Crystal record: Ge6STe5 (P1)

The starting structure is that of GeTe (R3m), with 1/6 of the Te replaced by S in one ordered arrangement.

The geometry is from PBEsol (GPAW, 450 eV cutoff). Single-point runs followed with the hybrid HSE06@PBE (GPAW). Values from the machine-learned potential SevenNet-0 follow a separate relaxation.

Computing times, on virtual CPUs of a shared server
Method | k-points | One run
PBEsol (GPAW) | 7×4×3 | 4.1 min on 2 CPUs
MS2 (VASP) | 7×4×3 | not given
HSE06@PBE (GPAW) | 4×2×2 | 2.3 min on 2 CPUs
SevenNet-0 | n/a | under 1 s on 1 CPU
One run is the wall time to compute the 12-atom cell from scratch, at fixed geometry with those k-points, plus any analysis of its bands, orbitals and charges, which differs between methods.

The HSE06@PBE k-mesh misses a band edge, which was reached by a step of 0.36 eV along the PBEsol bands. Spin-orbit coupling is left out of the properties listed below, though the crystal holds Te. The formation energy's elemental references include the S8 molecule. In PBEsol, the valence edge lies off the points of symmetry and was only roughly located, which at times puts the hole mass 10% or more off.

The crystal is triclinic, P1 (No. 1), with a = 4.193 Å, b = 7.136 Å, c = 10.812 Å, α = 71.3°, β = 79.3°, γ = 88.5°. Its sites are S (0.137, 0.454, 0.8267); Ge (0.980, 0.004, 0.0074), (0.466, 0.504, 0.9883), (0.612, 0.349, 0.6853), (0.800, 0.170, 0.3447), (0.152, 0.810, 0.6861), (0.311, 0.667, 0.3394); Te (0.605, 0.938, 0.8326), (0.773, 0.769, 0.4997), (0.944, 0.605, 0.1567), (0.263, 0.270, 0.5090), (0.435, 0.106, 0.1662).

At 0 K, SevenNet-0 finds no imaginary vibration in a supercell of 24 atoms.

Property | Method and value
Band gap (eV) | PBEsol gives 0.43, HSE06@PBE gives 0.79
Formation energy (eV/atom) | PBEsol gives −0.120, SevenNet-0 gives −0.133
Volume per atom (Å³) | PBEsol gives 25.08, SevenNet-0 gives 28.07
Bulk modulus (GPa) | SevenNet-0 gives 21
Harmonic-mean hole mass (m_e) | PBEsol gives 0.16

In PBEsol the gap is indirect; the valence edge is mainly Te p and Ge s; the conduction edge is mainly Ge p.